Relaxed structures: Sc3In2Al

In Sc3In2Al, every Sc atom was replaced by Ti, Y or Hf. Each began in the structure of Sc3In2Al, and the atoms and the lattice relaxed within its symmetry.

Sc3In2Al (P4/mmm), relaxed in AM05 (VASP):
{"group": "P4/mmm", "cell": {"a": 3.167, "c": 12.403}, "sites": [["Al", "1d", 0.5, 0.5, 0.5], ["In", "2h", 0.5, 0.5, 0.1709], ["Sc", "1a", 0, 0, 0], ["Sc", "2g", 0, 0, 0.3441]]}

Sc3In2Al (P4/mmm), relaxed in r2SCAN+SOC (our DFT code):
{"group": "P4/mmm", "cell": {"a": 3.181, "c": 12.615}, "sites": [["Al", "1d", 0.5, 0.5, 0.5], ["In", "2h", 0.5, 0.5, 0.1709], ["Sc", "1a", 0, 0, 0], ["Sc", "2g", 0, 0, 0.3448]]}

Sc3In2Al (P4/mmm), relaxed in rMS-RPBEl (VASP):
{"group": "P4/mmm", "cell": {"a": 3.215, "c": 12.625}, "sites": [["Al", "1d", 0.5, 0.5, 0.5], ["In", "2h", 0.5, 0.5, 0.1707], ["Sc", "1a", 0, 0, 0], ["Sc", "2g", 0, 0, 0.3443]]}

Sc3In2Al (P4/mmm), relaxed in HSEsol (our DFT code):
{"group": "P4/mmm", "cell": {"a": 3.141, "c": 12.604}, "sites": [["Al", "1d", 0.5, 0.5, 0.5], ["In", "2h", 0.5, 0.5, 0.1705], ["Sc", "1a", 0, 0, 0], ["Sc", "2g", 0, 0, 0.3449]]}

Ti3In2Al (P4/mmm), relaxed in PBEsol (our DFT code):
{"group": "P4/mmm", "cell": {"a": 2.912, "c": 12.414}, "sites": [["Al", "1d", 0.5, 0.5, 0.5], ["In", "2h", 0.5, 0.5, 0.1726], ["Ti", "1a", 0, 0, 0], ["Ti", "2g", 0, 0, 0.3477]]}

Ti3In2Al (P4/mmm), relaxed in AM05 (VASP):
{"group": "P4/mmm", "cell": {"a": 2.913, "c": 12.4}, "sites": [["Al", "1d", 0.5, 0.5, 0.5], ["In", "2h", 0.5, 0.5, 0.1726], ["Ti", "1a", 0, 0, 0], ["Ti", "2g", 0, 0, 0.3475]]}

Ti3In2Al (P4/mmm), relaxed in r2SCAN+SOC (our DFT code):
{"group": "P4/mmm", "cell": {"a": 2.934, "c": 12.519}, "sites": [["Al", "1d", 0.5, 0.5, 0.5], ["In", "2h", 0.5, 0.5, 0.1727], ["Ti", "1a", 0, 0, 0], ["Ti", "2g", 0, 0, 0.3482]]}

Ti3In2Al (P4/mmm), relaxed in rMS-RPBEl (VASP):
{"group": "P4/mmm", "cell": {"a": 2.949, "c": 12.526}, "sites": [["Al", "1d", 0.5, 0.5, 0.5], ["In", "2h", 0.5, 0.5, 0.1718], ["Ti", "1a", 0, 0, 0], ["Ti", "2g", 0, 0, 0.3466]]}

Ti3In2Al (P4/mmm), relaxed in HSEsol (our DFT code):
{"group": "P4/mmm", "cell": {"a": 2.896, "c": 12.457}, "sites": [["Al", "1d", 0.5, 0.5, 0.5], ["In", "2h", 0.5, 0.5, 0.1722], ["Ti", "1a", 0, 0, 0], ["Ti", "2g", 0, 0, 0.3474]]}

Ti3In2Al (P4/mmm), relaxed in HSE06 (our DFT code):
{"group": "P4/mmm", "cell": {"a": 2.923, "c": 12.569}, "sites": [["Al", "1d", 0.5, 0.5, 0.5], ["In", "2h", 0.5, 0.5, 0.1724], ["Ti", "1a", 0, 0, 0], ["Ti", "2g", 0, 0, 0.3483]]}

Y3In2Al (P4/mmm), relaxed in PBEsol (our DFT code):
{"group": "P4/mmm", "cell": {"a": 3.449, "c": 12.358}, "sites": [["Al", "1d", 0.5, 0.5, 0.5], ["In", "2h", 0.5, 0.5, 0.1701], ["Y", "1a", 0, 0, 0], ["Y", "2g", 0, 0, 0.3427]]}

Y3In2Al (P4/mmm), relaxed in AM05 (VASP):
{"group": "P4/mmm", "cell": {"a": 3.463, "c": 12.286}, "sites": [["Al", "1d", 0.5, 0.5, 0.5], ["In", "2h", 0.5, 0.5, 0.1702], ["Y", "1a", 0, 0, 0], ["Y", "2g", 0, 0, 0.3429]]}

Y3In2Al (P4/mmm), relaxed in r2SCAN+SOC (our DFT code):
{"group": "P4/mmm", "cell": {"a": 3.458, "c": 12.727}, "sites": [["Al", "1d", 0.5, 0.5, 0.5], ["In", "2h", 0.5, 0.5, 0.1701], ["Y", "1a", 0, 0, 0], ["Y", "2g", 0, 0, 0.3433]]}

Y3In2Al (P4/mmm), relaxed in rMS-RPBEl (VASP):
{"group": "P4/mmm", "cell": {"a": 3.519, "c": 12.459}, "sites": [["Al", "1d", 0.5, 0.5, 0.5], ["In", "2h", 0.5, 0.5, 0.1706], ["Y", "1a", 0, 0, 0], ["Y", "2g", 0, 0, 0.3431]]}

Y3In2Al (P4/mmm), relaxed in HSE06 (our DFT code):
{"group": "P4/mmm", "cell": {"a": 3.484, "c": 12.577}, "sites": [["Al", "1d", 0.5, 0.5, 0.5], ["In", "2h", 0.5, 0.5, 0.1701], ["Y", "1a", 0, 0, 0], ["Y", "2g", 0, 0, 0.3435]]}

Hf3In2Al (P4/mmm), relaxed in PBEsol (our DFT code):
{"group": "P4/mmm", "cell": {"a": 3.053, "c": 12.847}, "sites": [["Al", "1d", 0.5, 0.5, 0.5], ["Hf", "1a", 0, 0, 0], ["Hf", "2g", 0, 0, 0.3473], ["In", "2h", 0.5, 0.5, 0.1719]]}

Hf3In2Al (P4/mmm), relaxed in AM05 (VASP):
{"group": "P4/mmm", "cell": {"a": 3.052, "c": 12.817}, "sites": [["Al", "1d", 0.5, 0.5, 0.5], ["Hf", "1a", 0, 0, 0], ["Hf", "2g", 0, 0, 0.3471], ["In", "2h", 0.5, 0.5, 0.1718]]}

Hf3In2Al (P4/mmm), relaxed in r2SCAN+SOC (our DFT code):
{"group": "P4/mmm", "cell": {"a": 3.072, "c": 12.948}, "sites": [["Al", "1d", 0.5, 0.5, 0.5], ["Hf", "1a", 0, 0, 0], ["Hf", "2g", 0, 0, 0.3479], ["In", "2h", 0.5, 0.5, 0.1722]]}

Hf3In2Al (P4/mmm), relaxed in rMS-RPBEl (VASP):
{"group": "P4/mmm", "cell": {"a": 3.075, "c": 12.954}, "sites": [["Al", "1d", 0.5, 0.5, 0.5], ["Hf", "1a", 0, 0, 0], ["Hf", "2g", 0, 0, 0.3474], ["In", "2h", 0.5, 0.5, 0.1726]]}

Hf3In2Al (P4/mmm), relaxed in HSEsol (our DFT code):
{"group": "P4/mmm", "cell": {"a": 3.044, "c": 12.954}, "sites": [["Al", "1d", 0.5, 0.5, 0.5], ["Hf", "1a", 0, 0, 0], ["Hf", "2g", 0, 0, 0.3472], ["In", "2h", 0.5, 0.5, 0.1719]]}

Hf3In2Al (P4/mmm), relaxed in HSE06 (our DFT code):
{"group": "P4/mmm", "cell": {"a": 3.075, "c": 13.066}, "sites": [["Al", "1d", 0.5, 0.5, 0.5], ["Hf", "1a", 0, 0, 0], ["Hf", "2g", 0, 0, 0.3481], ["In", "2h", 0.5, 0.5, 0.1721]]}

Ti3In2Al (P4/mmm), held on the lattice of Sc3In2Al, relaxed in r2SCAN (our DFT code):
{"group": "P4/mmm", "cell": {"a": 3.182, "c": 12.615}, "sites": [["Al", "1d", 0.5, 0.5, 0.5], ["In", "2h", 0.5, 0.5, 0.1726], ["Ti", "1a", 0, 0, 0], ["Ti", "2g", 0, 0, 0.3512]]}

Ti3In2Al (P4/mmm), held on the lattice of Sc3In2Al, relaxed in PBEsol (our DFT code):
{"group": "P4/mmm", "cell": {"a": 3.16, "c": 12.425}, "sites": [["Al", "1d", 0.5, 0.5, 0.5], ["In", "2h", 0.5, 0.5, 0.1722], ["Ti", "1a", 0, 0, 0], ["Ti", "2g", 0, 0, 0.3497]]}

Ti3In2Al (P4/mmm), held on the lattice of Sc3In2Al, relaxed in AM05 (VASP):
{"group": "P4/mmm", "cell": {"a": 3.167, "c": 12.405}, "sites": [["Al", "1d", 0.5, 0.5, 0.5], ["In", "2h", 0.5, 0.5, 0.1723], ["Ti", "1a", 0, 0, 0], ["Ti", "2g", 0, 0, 0.3499]]}

Ti3In2Al (P4/mmm), held on the lattice of Sc3In2Al, relaxed in r2SCAN+SOC (our DFT code):
{"group": "P4/mmm", "cell": {"a": 3.18, "c": 12.616}, "sites": [["Al", "1d", 0.5, 0.5, 0.5], ["In", "2h", 0.5, 0.5, 0.1726], ["Ti", "1a", 0, 0, 0], ["Ti", "2g", 0, 0, 0.351]]}

Ti3In2Al (P4/mmm), held on the lattice of Sc3In2Al, relaxed in rMS-RPBEl (VASP):
{"group": "P4/mmm", "cell": {"a": 3.215, "c": 12.625}, "sites": [["Al", "1d", 0.5, 0.5, 0.5], ["In", "2h", 0.5, 0.5, 0.1715], ["Ti", "1a", 0, 0, 0], ["Ti", "2g", 0, 0, 0.3477]]}

Ti3In2Al (P4/mmm), held on the lattice of Sc3In2Al, relaxed in HSEsol (our DFT code):
{"group": "P4/mmm", "cell": {"a": 3.14, "c": 12.606}, "sites": [["Al", "1d", 0.5, 0.5, 0.5], ["In", "2h", 0.5, 0.5, 0.172], ["Ti", "1a", 0, 0, 0], ["Ti", "2g", 0, 0, 0.3503]]}

Ti3In2Al (P4/mmm), held on the lattice of Sc3In2Al, relaxed in HSE06 (our DFT code):
{"group": "P4/mmm", "cell": {"a": 3.174, "c": 12.718}, "sites": [["Al", "1d", 0.5, 0.5, 0.5], ["In", "2h", 0.5, 0.5, 0.1725], ["Ti", "1a", 0, 0, 0], ["Ti", "2g", 0, 0, 0.3515]]}
